Relaxed structures: Sr2TiNbO6

In Sr2TiNbO6, one Sr atom in 6 was replaced by Na or La. All runs used one cell of 30 atoms, in which the atoms and the lattice relaxed.

Na substituting for Sr in Sr2TiNbO6 (I4/m), 1 in 6, relaxed in PBEsol (VASP):
{"group": "I-4", "cell": {"a": 5.56, "c": 23.754}, "sites": [["Na", "2a", 0, 0, 0], ["Nb", "2d", 0, 0.5, 0.75], ["Nb", "4f", 0, 0.5, 0.0819], ["O", "4f", 0, 0.5, 0.1673], ["O", "4f", 0, 0.5, 0.5006], ["O", "4f", 0, 0.5, 0.6665], ["O", "8g", 0.2165, 0.2191, 0.2498], ["O", "8g", 0.2232, 0.2263, 0.5844], ["O", "8g", 0.2283, 0.2311, 0.9157], ["Sr", "2b", 0, 0, 0.5], ["Sr", "4e", 0, 0, 0.1643], ["Sr", "4e", 0, 0, 0.3346], ["Ti", "2c", 0, 0.5, 0.25], ["Ti", "4f", 0, 0.5, 0.5823]]}
